Crystal record: InGa3N2Sb2 (C2)

The starting structure is that of GaSb (F-43m), with 1/2 of the Sb replaced by N and 1/4 of the Ga replaced by In in one ordered arrangement.

How was it computed?
The geometry is from r2SCAN (our DFT code, 500 eV cutoff) under symmetry constraints. Values from PBEsol (our DFT code), the machine-learned potential PET-OMat-S and the hybrid HSE06 (our DFT code) follow a separate relaxation.

Computing times, on virtual CPUs of a shared AMD EPYC server
Method | k-points | One run
r2SCAN (our DFT code) | 8×8×7 | 2.5 min on 2 CPUs
r2SCAN (VASP) | 8×8×7 | not given
PBEsol (our DFT code) | 8×8×7 | 2.2 min on 1 CPU
r2SCAN+SOC (our DFT code) | 8×8×7 | 4.9 min on 4 CPUs
HSE06 (our DFT code) | 8×8×7 | 3.6 min on 8 CPUs
PET-OMat-S | n/a | under 1 s on 1 CPU
One run is the wall time to compute the 8-atom cell from scratch, at fixed geometry with those k-points, plus any analysis of its bands, orbitals and charges, which differs between methods.

HSE06 tends to make a metal's bands too wide and its moments too large, so a GGA is often nearer to measurement. The density of states is a broadened average over interpolated bands, and can be 20% or more from the value at the Fermi level itself.

Where are the atoms?
The crystal is monoclinic (C2). Its primitive cell in fractional coordinates:
a, b, c = 6.412, 6.412, 5.538 Å; α, β, γ = 113.68°, 113.68°, 49.72°
N 0.3569 0.375 0.098
N 0.625 0.6431 0.902
Ga 0.9958 0.5049 0.155
Ga 0.4951 0.0042 0.845
Ga 0.3456 0.6544 0
In 0.6478 0.3522 0.5
Sb 0.8878 0.854 0.63
Sb 0.146 0.1122 0.37

What is known of its stability?
At 0 K, PBEsol finds no imaginary vibration at the zone centre.

What does the calculation predict?
Formation energy (eV/atom): r2SCAN gives −0.074, PBEsol gives −0.027, PET-OMat-S gives 0.007, HSE06 gives −0.017
Bulk modulus (GPa): PBEsol gives 89, PET-OMat-S gives 78
Density of states within 0.4 eV of E_F (states/eV per atom): r2SCAN gives 0.12, PBEsol gives 0.17, HSE06 gives 0.05
Shear modulus (GPa): PBEsol gives 41, PET-OMat-S gives 43